Computed properties of C20H8Se2 (P21/c)

C20H8Se2 was derived from C20H8S2 (P21/c) by replacing S by Se.

How was it computed?
VASP relaxed the cell in HSE06+D3, with PBE PAW potentials (H, C, Se), a 520 eV cutoff, Gaussian smearing of 0.02 eV, 25% exact exchange screened at 0.2 1/Å, and energies, forces and stresses corrected to twice the k-points along each axis by r2SCAN's change. A copy was also relaxed with r2SCAN+D3(BJ) (our DFT code).

Computing times, on virtual CPUs of a shared AMD EPYC server
Method | k-points | One run
HSE06+D3 (VASP) | 2×4×1 | not given
r2SCAN+D3(BJ) (our DFT code) | 3×5×2 | 1.8 min on 2 CPUs
r2SCAN+D3(BJ)-ATM (our DFT code) | 3×5×2 | 66 s on 2 CPUs
RS-DDH (our DFT code) | 2×3×1 | 1.7 min on 2 CPUs
One run is the wall time to compute the 60-atom cell from scratch, at fixed geometry with those k-points, plus any analysis of its bands, orbitals and charges, which differs between methods. One run of RS-DDH (our DFT code) leaves out the run for its permittivity. Semilocal runs correct the energies, forces and stresses of HSE06+D3 (VASP) for a coarse k-mesh, and a single run's time leaves them out.

The formation energy's elemental references include diamond-cubic C. HSE06+D3 (VASP): In tests on layered crystals, this functional mostly had a layer's own lattice within 1%, but put the layers 2 to 3% too far apart. The HSE06+D3 k-mesh is coarse, which can put its gap about 0.05 eV off.

Where are the atoms?
Monoclinic, P21/c (No. 14), with a = 9.928 Å, b = 4.329 Å, c = 17.601 Å, β = 116.2°
H 4e (0.178, 0.463, 0.0998), 4e (0.572, 0.105, 0.2968), 4e (0.277, 0.073, 0.2450), 4e (0.068, 0.886, 0.2700)
C 4e (0.253, 0.196, 0.0210), 4e (0.273, 0.380, 0.0913), 4e (0.416, 0.462, 0.1502), 4e (0.547, 0.366, 0.1433), 4e (0.699, 0.433, 0.1995), 4e (0.644, 0.079, 0.0585), 4e (0.524, 0.185, 0.0724), 4e (0.379, 0.104, 0.0129), 4e (0.791, 0.146, 0.1134), 4e (0.182, 0.827, 0.3146)
Se 4e (0.080, 0.464, 0.4283)

What does the calculation predict?
Band gap (eV): HSE06+D3 gives 2.57, r2SCAN+D3(BJ) gives 1.95
Formation energy (eV/atom): r2SCAN+D3(BJ) gives 0.031
Volume per atom (Å³): HSE06+D3 gives 11.32, r2SCAN+D3(BJ) gives 10.81

In HSE06+D3 the gap is direct. The hybrid RS-DDH in our DFT code disagrees on the band gap, giving 3.24 eV.

What is known of its stability?
At 0 K, the machine-learned potential SevenNet-0+D3(BJ) finds no imaginary vibration at the zone centre. In r2SCAN+D3(BJ) it is unstable against its elements.